Relaxed structures: Ge7Si3

One point defect at a time was put into Ge7Si3: Si vacancy (site 1 of 2); Ge vacancy (site 1 of 4); Ge vacancy (site 3 of 4). The perfect cell has 30 atoms. Its lattice was held, and the atoms relaxed.

Ge7Si3 (Cm), relaxed in PBEsol (GPAW):
{"group": "Cm", "cell": {"a": 6.867, "b": 19.819, "c": 3.968, "beta": 125.3}, "sites": [["Ge", "2a", 0.0093, 0, 0.0093], ["Ge", "4b", 0.2433, 0.2012, 0.7432], ["Ge", "4b", 0.2542, 0.3989, 0.7542], ["Ge", "4b", 0.498, 0.0997, 0.9981], ["Si", "2a", 0.2539, 0, 0.7538], ["Si", "4b", 0.4978, 0.2991, 0.9979]]}

A neutral Si vacancy (site 1 of 2) in Ge7Si3 (Cm), 30-atom cell, relaxed in PBEsol (GPAW):
29
Lattice="-3.968 0 -5.6039 -7.936 0 5.6039 1.984 9.9094 2.802" pbc="T T T"
Ge -3.96 2.014 -4.24
Ge -5.953 2.018 -2.764
Ge -1.979 2 -2.766
Si -5.962 0.007 -1.423
Ge -1.978 7.885 -1.399
Ge -5.941 4.04 -1.326
Ge -1.994 4.036 -1.325
Si -7.911 4.064 0.089
Si -3.985 4.078 0.109
Ge -3.969 7.895 0.081
Si 0.027 9.873 1.318
Ge -7.943 1.958 1.35
Ge -3.97 2.027 1.366
Ge -0.016 5.954 1.425
Ge -7.759 6.019 1.617
Ge -4.165 5.986 1.661
Ge -1.966 9.895 2.741
Si -9.904 5.94 2.798
Si -2.025 5.966 2.811
Ge -5.977 9.733 2.753
Ge -5.945 2.104 2.852
Ge -5.965 7.26 3.765
Ge -5.914 4.3 4.198
Ge -1.988 7.916 4.216
Ge -7.819 7.88 5.494
Ge -4.08 7.863 5.536
Si -7.903 4.018 5.607
Si -3.999 9.907 6.923
Ge -5.954 9.896 8.357

A neutral Ge vacancy (site 1 of 4) in Ge7Si3 (Cm), 30-atom cell, relaxed in PBEsol (GPAW):
29
Lattice="-3.968 0 -5.6039 -7.936 0 5.6039 1.984 9.9094 2.802" pbc="T T T"
Ge -3.974 0.217 -5.497
Ge -5.64 1.862 -2.985
Ge -2.257 1.825 -2.943
Si -2.018 5.806 -2.8
Ge -1.984 7.873 -1.467
Ge -5.93 3.796 -1.417
Ge -1.997 3.796 -1.389
Si -7.937 3.817 -0.025
Si -3.971 3.845 0
Ge -3.947 7.813 0.03
Ge -0.003 7.741 0.051
Ge -0.038 3.467 0.23
Si -3.931 9.846 1.321
Ge -8.002 1.873 1.395
Ge -3.865 1.875 1.386
Si -0.01 5.691 1.432
Ge -7.95 5.77 1.421
Si -7.987 9.807 1.416
Si 0.024 9.813 1.376
Ge -3.961 5.777 1.453
Ge -5.947 9.813 2.715
Ge -1.971 9.787 2.738
Ge -5.928 1.846 2.812
Si -5.973 5.781 2.836
Si -1.945 5.791 2.819
Ge -5.964 7.788 4.165
Ge -1.977 7.789 4.188
Ge -6.003 3.821 4.283
Ge -3.987 7.811 5.635

A neutral Ge vacancy (site 3 of 4) in Ge7Si3 (Cm), 30-atom cell, relaxed in PBEsol (GPAW):
29
Lattice="-3.968 0 -5.6039 -7.936 0 5.6039 1.984 9.9094 2.802" pbc="T T T"
Ge -3.836 2.006 -4.207
Ge -5.922 1.976 -2.813
Si -1.96 5.904 -2.752
Si -1.955 0.071 -1.453
Si -6.002 0.042 -1.393
Ge -1.953 3.914 -1.383
Ge -1.967 7.919 -1.408
Ge -5.998 3.936 -1.321
Ge -3.979 0.049 -0.069
Ge -7.978 0.463 0.035
Si -3.972 3.936 0.001
Ge -3.987 7.946 0.037
Ge 0.031 7.952 0.047
Si -7.933 3.517 0.152
Ge -4.07 2.005 1.429
Ge -7.931 5.732 1.412
Ge -3.976 5.904 1.427
Ge 0.01 5.909 1.466
Ge -6.343 2.01 2.616
Ge -9.581 1.984 2.654
Si -5.947 5.948 2.85
Si -2.004 5.91 2.846
Si -5.965 0.074 4.131
Ge -5.957 8.078 4.117
Ge -5.915 3.92 4.249
Ge -1.998 7.923 4.163
Ge -7.918 0.009 5.552
Si -7.909 3.977 5.621
Ge -3.98 7.893 5.642
